Magnetic moments of HgMnHfF7 (Cmcm)

The starting structure is that of TlCdZrF7 (Cmcm), with Cd replaced by Mn, Tl replaced by Hg, and Zr replaced by Hf.

VASP relaxed the atoms and the lattice in PBE+U, with PBE PAW potentials (F, Mn_pv, Hf_pv, Hg), a 520 eV cutoff, Gaussian smearing of 0.05 eV, U = 3.9 eV on Mn d and 4×4×3 k-points along the computed cell's own vectors. r2SCAN was run once at that geometry, with no U, from the same starting spins. The spins are collinear and spin–orbit coupling is left out, so no moment has an orbital part. An atom's moment is the part within a sphere round it, so the atoms' moments needn't add up to the cell's. In a test, such moments on V to Ni lay typically 0.2 to 0.4 μB from measured ordered moments. In a test, a search of spin orders like the one below ended with antiparallel spins for three in four known antiferromagnets, and with parallel ones for seven in eight ferromagnets.

Computing times, on virtual CPUs of a shared server
Method | k-points | Work | Runs | Total CPU time
PBE+U (VASP) | 4×4×3 | 1 cell of 20 atoms, relaxed | 4 | 3.2 h
r2SCAN (VASP) | 4×4×3 | 1 cell of 20 atoms, fixed geometry | 1 | 3.7 h
A total includes any relaxation, mostly from another method's geometry, and further runs for band edges, spin states, other properties or references, whose cells and meshes can differ.

A machine-learned potential finds that the relaxed structure, once disturbed, distorts and gains about 41 meV per atom or more. In a metal, r2SCAN tends to overstate moments. The PBE+U formation energy is against the pure elements, each relaxed by the same method but with no U on Mn. It includes the fitted corrections of Wang et al. (2021) that the Materials Project uses: −0.462 eV for each F and −1.668 eV for each Mn. In a test on known compounds, such values lay typically 0.05 eV per atom from measured enthalpies, and over 0.18 in one case of ten. It doesn't show whether the crystal is stable against other compounds.

The crystal is orthorhombic (Cmcm). Its 20-atom cell in POSCAR format:
HgMnHfF7
1.0
3.3866 -5.457 0
3.3866 5.457 0
0 0 8.2376
F Mn Hf Hg
14 2 2 2
Direct
0.8019 0.1981 0.4932
0.8401 0.5599 0.75
0.4401 0.1599 0.75
0.1599 0.4401 0.25
0.8019 0.1981 0.0068
0.1981 0.8019 0.5068
0.8311 0.5293 0.25
0.4707 0.1689 0.25
0.5599 0.8401 0.25
0.5293 0.8311 0.75
0.1981 0.8019 0.9932
0.1689 0.4707 0.75
0.0058 0.9942 0.75
0.9942 0.0058 0.25
0.8086 0.1914 0.75
0.1914 0.8086 0.25
0.1909 0.8091 0.75
0.8091 0.1909 0.25
0.5 0.5 0.5
0.5 0.5 0

Spin moments in μB, in the same order of atoms:
PBE+U: 0.01 0.00 0.00 0.00 0.01 0.01 0.00 0.00 0.00 0.00 0.01 0.00 0.02 0.02 4.69 4.69 0.02 0.02 −0.08 −0.08
r2SCAN: 0.02 0.02 0.02 0.02 0.02 0.02 0.02 0.02 0.02 0.02 0.02 0.02 0.02 0.02 4.60 4.60 0.02 0.02 −0.01 −0.01

Property | Method and value
Net spin moment of the 20-atom cell | PBE+U gives 9.66 μB, r2SCAN gives 9.95 μB
Formation energy | PBE+U gives −3.179 eV/atom
Volume | PBE+U gives 15.22 Å³ per atom

In PBE+U the state given has parallel spins, and no gap or one of under 0.1 eV. Its spins started with sizes of 5 μB on Mn. The crystal was first relaxed from a start with parallel spins, and one other pattern of signs was then tried at that geometry. The first state is the one given. The other had antiparallel spins that cancel, and lay within 1 meV per atom of Mn of it, above or below. So small a difference leaves the true order open. The relaxation kept the symmetry of the atoms and their starting spins. Any distortions of under 0.02 Å were then averaged out.